Relaxed structures: LiInO2

The amount of Ti in LiInO2 was varied, by putting it in place of one In atom in cells of 32 and 16 atoms. In each cell the atoms and the lattice relaxed.

Ti substituting for In in LiInO2 (I41/amd), 12.5% Ti, spin-polarized, relaxed in PBEsol (Quantum ESPRESSO):
{"group": "I-42m", "cell": {"a": 6.055, "c": 19.087}, "sites": [["In", "2b", 0, 0, 0.5], ["In", "4d", 0, 0.5, 0.25], ["In", "8i", 0.2479, 0.2479, 0.1238], ["Li", "4c", 0, 0.5, 0], ["Li", "4e", 0, 0, 0.255], ["Li", "8i", 0.2481, 0.2481, 0.889], ["O", "4e", 0, 0, 0.1035], ["O", "4e", 0, 0, 0.3892], ["O", "8h", 0, 0.5, 0.1307], ["O", "8i", 0.2365, 0.2365, 0.0033], ["O", "8i", 0.2416, 0.2416, 0.2376], ["Ti", "2a", 0, 0, 0]]}

Ti substituting for In in LiInO2 (I41/amd), 25% Ti, spin-polarized, relaxed in PBEsol (Quantum ESPRESSO):
16
Lattice="-2.1281 2.1281 -4.6892 -2.1281 2.1281 4.6892 4.2664 4.2664 0" pbc="T T T"
O 0.109 4.274 -2.428
Li 0.003 2.131 -2.345
Ti 2.136 4.264 -2.345
O 2.126 6.291 -2.261
O 2.136 4.264 -0.305
O -2.125 4.259 -0.196
In 2.145 2.145 0
Li 0.015 4.272 0
Li 4.256 4.256 0
In 2.126 6.382 0
O 0.003 2.131 0.196
O 0.008 6.392 0.305
In 0.003 2.131 2.345
Li 2.136 4.264 2.345
O 2.035 6.382 2.261
O 0.018 4.365 2.428
